Relaxed structures: Sr2Zn3O5

The outermost plane of Zn on both faces of a (010) film of Sr2Zn3O5 was replaced by Mg, Cd or Hg. The film has 40 atoms in its cell. They relaxed, at the in-plane lattice that an earlier step gave it.

A (010) film of Sr2Zn3O5, about 8 Å thick (on the ordered crystal's own axes), relaxed in PBEsol:
40
Lattice="18.2354 0 0 0 3.3385 0 0 0 19.29" pbc="T T F"
O 4.271 0 6.294
O 13.964 0 6.294
O 0 0 6.495
Zn 5.386 1.669 6.462
Zn 12.85 1.669 6.462
Sr 2.043 1.669 6.583
Sr 16.192 1.669 6.583
Zn 9.118 1.669 6.669
O 7.318 1.669 6.771
O 10.918 1.669 6.771
Zn 0 0 8.41
O 2.108 0 8.368
O 16.128 0 8.368
Zn 4.044 0 8.496
Zn 14.191 0 8.496
O 5.129 1.669 8.597
O 13.106 1.669 8.597
Sr 7.179 0 8.747
Sr 11.057 0 8.747
O 9.118 1.669 8.989
O 0 0 10.301
Sr 1.939 1.669 10.543
Sr 16.297 1.669 10.543
O 3.988 0 10.693
O 14.247 0 10.693
Zn 5.074 1.669 10.794
Zn 13.162 1.669 10.794
O 7.01 1.669 10.922
Zn 9.118 1.669 10.88
O 11.225 1.669 10.922
O 1.8 0 12.519
O 16.435 0 12.519
Zn 0 0 12.621
Sr 7.075 0 12.707
Sr 11.161 0 12.707
Zn 3.732 0 12.828
Zn 14.503 0 12.828
O 9.118 1.669 12.795
O 4.846 1.669 12.996
O 13.389 1.669 12.996

A (010) film of Sr2Zn3O5, about 8 Å thick (on the ordered crystal's own axes), with Mg for the outermost Zn, relaxed in PBEsol:
40
Lattice="18.2354 0 0 0 3.3385 0 0 0 19.7007" pbc="T T F"
O 4.229 0 6.508
O 14.006 0 6.508
O 0 0 6.687
Mg 5.362 1.669 6.707
Mg 12.874 1.669 6.707
Sr 2.039 1.669 6.784
Sr 16.197 1.669 6.784
Zn 9.118 1.669 6.879
O 7.325 1.669 6.954
O 10.911 1.669 6.954
Zn 0 0 8.596
O 2.102 0 8.591
O 16.133 0 8.591
Zn 4.037 0 8.701
Zn 14.198 0 8.701
O 5.137 1.669 8.78
O 13.098 1.669 8.78
Sr 7.206 0 8.979
Sr 11.029 0 8.979
O 9.118 1.669 9.215
O 0 0 10.485
Sr 1.912 1.669 10.721
Sr 16.324 1.669 10.721
O 3.98 0 10.921
O 14.255 0 10.921
Zn 5.08 1.669 10.999
Zn 13.155 1.669 10.999
O 7.015 1.669 11.11
Zn 9.118 1.669 11.105
O 11.22 1.669 11.11
O 1.793 0 12.747
O 16.442 0 12.747
Zn 0 0 12.822
Sr 7.079 0 12.916
Sr 11.156 0 12.916
Mg 3.756 0 12.993
Mg 14.479 0 12.993
O 9.118 1.669 13.014
O 4.889 1.669 13.193
O 13.347 1.669 13.193

A (010) film of Sr2Zn3O5, about 8 Å thick (on the ordered crystal's own axes), with Cd for the outermost Zn, relaxed in PBEsol:
40
Lattice="18.2354 0 0 0 3.3385 0 0 0 19.7007" pbc="T T F"
O 3.862 0 6.357
O 14.373 0 6.357
Cd 5.281 1.669 6.375
Cd 12.954 1.669 6.375
O 0 0 6.792
Sr 1.957 1.669 6.83
Zn 9.118 1.669 6.838
Sr 16.278 1.669 6.83
O 7.328 1.669 6.902
O 10.907 1.669 6.902
Zn 0 0 8.727
O 2.066 0 8.72
Zn 3.989 0 8.726
Zn 14.247 0 8.726
O 16.169 0 8.72
O 5.055 1.669 8.749
O 13.18 1.669 8.749
Sr 7.159 0 8.888
Sr 11.076 0 8.888
O 9.118 1.669 9.061
O 0 0 10.639
Sr 1.958 1.669 10.813
Sr 16.277 1.669 10.813
O 4.062 0 10.952
O 14.173 0 10.952
Zn 5.129 1.669 10.975
O 7.051 1.669 10.98
Zn 9.118 1.669 10.974
O 11.184 1.669 10.98
Zn 13.106 1.669 10.975
O 1.79 0 12.799
O 16.446 0 12.799
Zn 0 0 12.863
Sr 7.161 0 12.871
Sr 11.075 0 12.871
O 9.118 1.669 12.909
Cd 3.837 0 13.326
Cd 14.399 0 13.326
O 5.256 1.669 13.344
O 12.98 1.669 13.344

A (010) film of Sr2Zn3O5, about 8 Å thick (on the ordered crystal's own axes), with Hg for the outermost Zn, relaxed in PBEsol:
40
Lattice="18.2354 0 0 0 3.3385 0 0 0 19.7007" pbc="T T F"
Hg 5.308 1.669 6.238
Hg 12.927 1.669 6.238
O 3.775 0 6.324
O 14.46 0 6.324
O 0 0 6.811
Sr 1.934 1.669 6.832
Sr 16.301 1.669 6.832
O 7.318 1.669 6.914
Zn 9.118 1.669 6.867
O 10.917 1.669 6.914
O 2.048 0 8.747
Zn 3.983 0 8.719
Zn 14.252 0 8.719
O 16.187 0 8.747
Zn 0 0 8.765
O 5.033 1.669 8.769
O 13.203 1.669 8.769
Sr 7.11 0 8.878
Sr 11.126 0 8.878
O 9.118 1.669 8.998
O 0 0 10.702
Sr 2.008 1.669 10.822
Sr 16.227 1.669 10.822
O 4.085 0 10.932
O 14.15 0 10.932
Zn 9.118 1.669 10.936
Zn 5.135 1.669 10.982
O 7.07 1.669 10.954
O 11.166 1.669 10.954
Zn 13.101 1.669 10.982
Zn 0 0 12.833
O 1.799 0 12.787
O 16.436 0 12.787
Sr 7.184 0 12.869
Sr 11.052 0 12.869
O 9.118 1.669 12.889
O 5.343 1.669 13.377
O 12.893 1.669 13.377
Hg 3.81 0 13.463
Hg 14.426 0 13.463
